Relaxed structures: Ga3Al5PAs7

One point defect at a time was put into Ga3Al5PAs7: Al vacancy (site 2 of 5); Ga interstitial. The perfect cell has 32 atoms. Its lattice was held, and the atoms relaxed.

A neutral Al vacancy (site 2 of 5) in Ga3Al5PAs7 (Pm), 32-atom cell, relaxed in r2SCAN:
31
Lattice="0 -7.9924 0 9.7805 0 -0.0031 -3.2631 3.9962 9.2226" pbc="T T T"
Ga 0.015 -7.951 0.047
Ga 0.015 -4.038 0.047
As 7.337 -3.994 0.012
As 7.337 -0.003 0.012
As 0.83 -1.998 1.146
Al 3.295 -1.998 1.11
Al 3.209 -5.994 1.172
As 0.745 -5.994 1.33
As 4.08 -4.002 2.302
As 4.08 0.006 2.302
Ga 6.561 -4.047 2.352
Ga 6.561 0.051 2.352
As 7.563 -5.994 3.477
Al 0.01 -1.998 3.463
As 7.332 -1.998 3.46
Al 3.162 -3.985 4.587
P 0.799 -3.91 4.583
P 0.799 -0.086 4.583
Al 3.162 -0.011 4.587
As 4.044 1.998 5.72
Ga 6.521 1.998 5.729
As 4.04 -1.998 5.762
Ga 6.489 -1.998 5.765
Al 0.013 -3.983 6.81
Al 0.013 -0.013 6.81
As 7.329 -3.991 6.916
As 7.329 -0.006 6.916
As 0.811 1.998 7.996
As 0.777 -1.998 8.064
Al 3.24 -1.998 8.084
Al 3.269 1.998 8.056

A neutral Al vacancy (site 2 of 5) in Ga3Al5PAs7 (Pm), 32-atom cell, relaxed in PBEsol:
31
Lattice="0 -7.9857 0 9.7699 0 -0.0039 -3.2603 3.9929 9.2125" pbc="T T T"
As 7.333 -3.995 0.032
As 7.333 0.002 0.032
Ga 0.026 -7.933 0.071
Ga 0.026 -4.045 0.071
Al 3.186 -5.989 1.145
Al 3.299 -1.996 1.113
As 0.83 -1.996 1.18
As 0.721 -5.989 1.435
As 4.088 -4.011 2.306
As 4.088 0.018 2.306
Ga 6.566 -4.077 2.382
Ga 6.566 0.084 2.382
As 7.706 -5.989 3.494
Al 0.063 -1.996 3.54
As 7.349 -1.996 3.467
P 0.739 -4.061 4.486
P 0.739 0.068 4.486
Al 3.106 -4 4.574
Al 3.106 0.007 4.574
As 3.998 -1.996 5.736
As 4.045 1.996 5.712
Ga 6.515 1.996 5.686
Ga 6.463 -1.996 5.751
Al 0.025 -3.994 6.743
Al 0.025 0.001 6.743
As 7.319 -3.988 6.918
As 7.319 -0.005 6.918
As 0.759 -1.996 8.016
As 0.803 1.996 7.984
Al 3.231 -1.996 8.071
Al 3.266 1.996 8.05

A neutral Ga interstitial in Ga3Al5PAs7 (Pm), 32-atom cell, relaxed in r2SCAN:
33
Lattice="0 -7.9924 0 9.7805 0 -0.0031 -3.2631 3.9962 9.2226" pbc="T T T"
As 7.334 0 0.006
Al 3.266 -6.03 1.132
Al 3.266 -1.963 1.132
As 0.831 -6.05 1.167
As 0.831 -1.942 1.167
Ga 8.912 -3.996 2.204
As 3.907 -3.996 2.314
Ga 6.313 -3.996 2.348
As 4.084 0 2.318
Ga 6.527 0 2.315
As 7.343 -6.014 3.478
As 7.343 -1.978 3.478
Al 0.081 -6.049 3.579
Al 0.081 -1.944 3.579
Al 3.251 0 4.619
P 0.825 -3.996 4.664
Al 3.19 -3.996 4.657
P 0.883 0 4.665
As 4.054 -2 5.766
Ga 6.492 -2.027 5.763
As 4.054 2 5.766
Ga 6.492 2.027 5.763
As -2.383 0 6.778
As -2.435 -3.996 6.915
Al 0.019 -3.996 6.889
Al 0.063 0 6.882
As 0.817 -2 8.056
Al 3.261 -2.013 8.076
As 0.817 2 8.056
Al 3.261 2.013 8.076
Ga -3.12 0 9.063
Ga 6.503 -3.996 9.206
As 4.067 0 9.202

A neutral Ga interstitial in Ga3Al5PAs7 (Pm), 32-atom cell, relaxed in PBEsol:
33
Lattice="0 -7.9857 0 9.7699 0 -0.0039 -3.2603 3.9929 9.2125" pbc="T T T"
As 7.321 0 0.004
Al 3.253 -6.029 1.129
Al 3.253 -1.957 1.129
As 0.816 -6.033 1.169
As 0.816 -1.953 1.169
Ga 8.913 -3.993 2.227
As 3.883 -3.993 2.308
Ga 6.29 -3.993 2.334
As 4.085 0 2.315
Ga 6.528 0 2.311
As 7.341 -5.999 3.465
As 7.341 -1.986 3.465
Al 0.088 -6.065 3.586
Al 0.088 -1.921 3.586
P 0.809 -3.993 4.643
Al 3.264 0 4.616
Al 3.174 -3.993 4.652
P 0.902 0 4.68
Ga 6.487 -2.037 5.749
Ga 6.487 2.037 5.749
As 4.053 -2.003 5.759
As 4.053 2.003 5.759
As -2.382 0 6.745
As -2.432 -3.993 6.917
Al 0.019 -3.993 6.873
Al 0.06 0 6.883
As 0.815 -2.001 8.047
As 0.815 2.001 8.047
Al 3.259 -2.005 8.068
Al 3.259 2.005 8.068
Ga -3.118 0 9.035
Ga 6.487 -3.993 9.203
As 4.077 0 9.202
